Relaxed structures: BeCd4SSe4

One point defect at a time was put into BeCd4SSe4: Se vacancy (site 3 of 4); H interstitial. The perfect cell has 40 atoms. Its lattice was held, and the atoms relaxed.

BeCd4SSe4 (R3m), relaxed in r2SCAN:
{"group": "R3m", "cell": {"a": 4.154, "c": 51.743}, "sites": [["Be", "3a", 0, 0, 0.2002], ["Cd", "3a", 0, 0, 0.4], ["Cd", "3a", 0, 0, 0.5966], ["Cd", "3a", 0, 0, 0.8044], ["Cd", "3a", 0, 0, 0.9957], ["S", "3a", 0, 0, 0.947], ["Se", "3a", 0, 0, 0.1577], ["Se", "3a", 0, 0, 0.3493], ["Se", "3a", 0, 0, 0.5454], ["Se", "3a", 0, 0, 0.7537]]}

BeCd4SSe4 (R3m), relaxed in r2SCAN+rVV10:
{"group": "R3m", "cell": {"a": 4.129, "c": 51.593}, "sites": [["Be", "3a", 0, 0, 0.7997], ["Cd", "3a", 0, 0, 0.0044], ["Cd", "3a", 0, 0, 0.1957], ["Cd", "3a", 0, 0, 0.4035], ["Cd", "3a", 0, 0, 0.6001], ["S", "3a", 0, 0, 0.053], ["Se", "3a", 0, 0, 0.2462], ["Se", "3a", 0, 0, 0.4546], ["Se", "3a", 0, 0, 0.6506], ["Se", "3a", 0, 0, 0.8422]]}

A neutral Se vacancy (site 3 of 4) in BeCd4SSe4 (R3m), 40-atom cell, relaxed in r2SCAN:
{"group": "R3m", "cell": {"a": 8.308, "c": 51.743}, "sites": [["Be", "3a", 0, 0, 0.7921], ["Be", "9b", 0.1765, 0.3531, 0.1364], ["Cd", "3a", 0, 0, 0.0053], ["Cd", "3a", 0, 0, 0.1942], ["Cd", "3a", 0, 0, 0.4027], ["Cd", "3a", 0, 0, 0.5957], ["Cd", "9b", 0.0011, 0.5005, 0.5999], ["Cd", "9b", 0.002, 0.501, 0.4043], ["Cd", "9b", 0.1694, 0.3388, 0.337], ["Cd", "9b", 0.2063, 0.4125, 0.5268], ["S", "3a", 0, 0, 0.0548], ["S", "9b", 0.1676, 0.3352, 0.3865], ["Se", "3a", 0, 0, 0.2461], ["Se", "3a", 0, 0, 0.4549], ["Se", "3a", 0, 0, 0.6482], ["Se", "9b", 0.0012, 0.5006, 0.6511], ["Se", "9b", 0.0144, 0.5072, 0.4563], ["Se", "9b", 0.1701, 0.3402, 0.5781], ["Se", "9b", 0.1739, 0.3478, 0.1781]]}

A neutral Se vacancy (site 3 of 4) in BeCd4SSe4 (R3m), 40-atom cell, relaxed in PBEsol:
{"group": "R3m", "cell": {"a": 8.239, "c": 51.276}, "sites": [["Be", "3a", 0, 0, 0.7933], ["Be", "9b", 0.1741, 0.3483, 0.1359], ["Cd", "3a", 0, 0, 0.0055], ["Cd", "3a", 0, 0, 0.1943], ["Cd", "3a", 0, 0, 0.403], ["Cd", "3a", 0, 0, 0.5954], ["Cd", "9b", 0.0014, 0.5007, 0.5999], ["Cd", "9b", 0.0027, 0.5014, 0.4044], ["Cd", "9b", 0.1696, 0.3392, 0.3371], ["Cd", "9b", 0.2062, 0.4124, 0.5264], ["S", "3a", 0, 0, 0.055], ["S", "9b", 0.1675, 0.3351, 0.3866], ["Se", "3a", 0, 0, 0.2463], ["Se", "3a", 0, 0, 0.455], ["Se", "3a", 0, 0, 0.6479], ["Se", "9b", 0.0015, 0.5008, 0.6512], ["Se", "9b", 0.0111, 0.5056, 0.4566], ["Se", "9b", 0.1705, 0.3411, 0.5779], ["Se", "9b", 0.174, 0.3481, 0.1781]]}

A neutral Se vacancy (site 3 of 4) in BeCd4SSe4 (R3m), 40-atom cell, relaxed in r2SCAN+rVV10:
{"group": "R3m", "cell": {"a": 8.258, "c": 51.593}, "sites": [["Be", "3a", 0, 0, 0.2074], ["Be", "9b", 0.0177, 0.5089, 0.197], ["Cd", "3a", 0, 0, 0.4048], ["Cd", "3a", 0, 0, 0.5972], ["Cd", "3a", 0, 0, 0.8055], ["Cd", "3a", 0, 0, 0.9944], ["Cd", "9b", 0.0065, 0.5033, 0.9963], ["Cd", "9b", 0.0809, 0.5405, 0.8069], ["Cd", "9b", 0.1676, 0.3353, 0.7333], ["Cd", "9b", 0.1679, 0.3357, 0.9288], ["S", "3a", 0, 0, 0.945], ["S", "9b", 0.0021, 0.5011, 0.9469], ["Se", "3a", 0, 0, 0.3524], ["Se", "3a", 0, 0, 0.5451], ["Se", "3a", 0, 0, 0.7537], ["Se", "9b", 0.0076, 0.5038, 0.7556], ["Se", "9b", 0.0152, 0.5076, 0.1551], ["Se", "9b", 0.1674, 0.3349, 0.6822], ["Se", "9b", 0.1731, 0.3461, 0.8768]]}

A neutral H interstitial in BeCd4SSe4 (R3m), 40-atom cell, relaxed in r2SCAN:
41
Lattice="-4.1539 -7.1948 0 -4.1539 7.1948 0 0 -4.7965 -17.2476" pbc="T T T"
Cd -6.179 -8.364 -16.966
Cd -2.139 -8.368 -16.967
Cd -4.164 -4.863 -16.967
H -4.131 2.411 -15.456
S -4.151 -4.784 -14.461
S -6.219 -1.203 -14.462
S -2.083 -1.203 -14.46
S -4.147 2.402 -14.101
Cd -4.151 -2.397 -13.563
Cd -4.15 -9.444 -13.489
Cd -6.1 -6.067 -13.489
Cd -2.197 -6.066 -13.495
Se -4.151 -9.575 -10.877
Se -6.214 -6.002 -10.877
Se -2.086 -6.001 -10.881
Se -4.151 -2.397 -10.934
Be -4.151 -7.193 -10.265
Be -6.199 -3.579 -10.305
Be -2.102 -3.58 -10.307
Be -4.151 -0.03 -10.307
Se -4.15 -7.192 -8.088
Se -6.201 -3.58 -8.131
Se -2.102 -3.58 -8.133
Se -4.151 -0.031 -8.133
Cd -4.152 2.399 -7.231
Cd -4.151 -4.797 -7.069
Cd -6.23 -1.196 -7.069
Cd -2.071 -1.196 -7.071
Se -4.162 2.394 -4.62
Se -4.155 -4.812 -4.461
Se -6.245 -1.193 -4.461
Se -2.066 -1.193 -4.463
Cd -4.155 -2.399 -3.483
Cd -6.179 1.229 -3.478
Cd -2.137 1.232 -3.491
Cd -4.156 4.728 -3.491
Se -2.201 1.263 -0.852
Se -4.16 4.658 -0.852
Se -4.158 -2.401 -0.847
Se -6.138 1.253 -0.84
Cd -4.175 -7.206 -0.556

A neutral H interstitial in BeCd4SSe4 (R3m), 40-atom cell, relaxed in PBEsol:
41
Lattice="-4.1195 -7.1353 0 -4.1195 7.1353 0 0 -4.7568 -17.0921" pbc="T T T"
Cd -6.109 -8.283 -16.797
Cd -2.129 -8.298 -16.8
Cd -4.131 -4.83 -16.8
H -4.097 2.391 -15.356
S -4.115 -4.744 -14.319
S -6.166 -1.192 -14.319
S -2.064 -1.192 -14.317
S -4.111 2.383 -13.984
Cd -4.114 -9.376 -13.367
Cd -6.057 -6.011 -13.367
Cd -2.168 -6.009 -13.374
Cd -4.116 -2.377 -13.435
Se -4.117 -9.502 -10.771
Se -6.167 -5.95 -10.771
Se -2.065 -5.949 -10.775
Se -4.117 -2.377 -10.825
Be -4.116 -7.134 -10.195
Be -6.154 -3.553 -10.23
Be -2.08 -3.554 -10.232
Be -4.117 -0.024 -10.232
Se -6.151 -3.551 -8.058
Se -2.085 -3.55 -8.061
Se -4.117 -0.031 -8.061
Se -4.116 -7.133 -8.022
Cd -4.119 2.379 -7.16
Cd -4.117 -4.759 -7.007
Cd -6.18 -1.186 -7.007
Cd -2.053 -1.185 -7.009
Se -4.13 2.373 -4.569
Se -4.119 -4.776 -4.419
Se -6.195 -1.179 -4.419
Se -2.041 -1.179 -4.42
Cd -4.118 -2.377 -3.467
Cd -2.119 1.225 -3.451
Cd -4.118 4.689 -3.451
Cd -6.129 1.219 -3.432
Se -4.117 -2.377 -0.849
Se -6.091 1.24 -0.816
Se -2.197 1.266 -0.834
Se -4.122 4.6 -0.834
Cd -4.156 -7.156 -0.595
